Crystal record: Ca2MgPd4Ga3 (P-4m2)

Ca2MgPd4Ga3 was derived from Ca2MgAu4Ga3 (P-4m2) by replacing Au by Pd.

We optimised the atoms and lattice with plane-wave r2SCAN in our DFT code, keeping the symmetry. We then ran the hybrid HSE12+SOC (our DFT code) on the result. For comparison we relaxed it with PBEsol (our DFT code).

Computing times, on virtual CPUs of a shared AMD EPYC server
Method | k-points | One run
r2SCAN (our DFT code) | 7×7×3 | 76 s on 1 CPU
r2SCAN (VASP) | 7×7×3 | not given
PBEsol (our DFT code) | 7×7×3 | 30 s on 1 CPU
rMS-RPBEl (VASP) | 7×7×3 | not given
r2SCAN+SOC (our DFT code) | 7×7×3 | 72 s on 2 CPUs
HSE06 (our DFT code) | 7×7×3 | 58 s on 6 CPUs
HSE12+SOC (our DFT code) | 7×7×3 | 2.8 min on 16 CPUs
One run is the wall time to compute the 10-atom cell from scratch, at fixed geometry with those k-points, plus any analysis of its bands, orbitals and charges, which differs between methods.

HSE12+SOC tends to make a metal's bands too wide and its moments too large, so a GGA is often nearer to measurement. HSE12 is a refit of the screened hybrid HSE06, with more exact exchange. The density of states is a broadened average over interpolated bands, and can be 20% or more from the value at the Fermi level itself.

The crystal is tetragonal (P-4m2). Its primitive cell in JSON:
{"lattice_angstrom": [[4.1017, 0.0, 0.0], [0.0, 4.1017, 0.0], [0.0, 0.0, 11.2733]], "species": ["Mg", "Ca", "Ca", "Ga", "Ga", "Ga", "Pd", "Pd", "Pd", "Pd"], "fractional": [[0.0, 0.0, 0.0], [0.0, 0.5, 0.2544], [0.5, 0.0, 0.7456], [0.5, 0.5, 0.0], [0.0, 0.5, 0.6298], [0.5, 0.0, 0.3702], [0.5, 0.5, 0.5], [0.0, 0.0, 0.5], [0.0, 0.5, 0.853], [0.5, 0.0, 0.147]]}

At 0 K, PBEsol finds no imaginary vibration at the zone centre.

Formation energy (eV/atom): r2SCAN gives −0.750, PBEsol gives −0.718
Volume per atom (Å³): r2SCAN gives 18.97, PBEsol gives 18.60
Bulk modulus (GPa): PBEsol gives 91
Density of states at E_F (states/eV per atom): r2SCAN gives 0.41, PBEsol gives 0.42, HSE12+SOC gives 0.32
Highest phonon at Γ (cm⁻¹): PBEsol gives 274

It has no band gap in r2SCAN. It has none in HSE06 or HSE12+SOC either.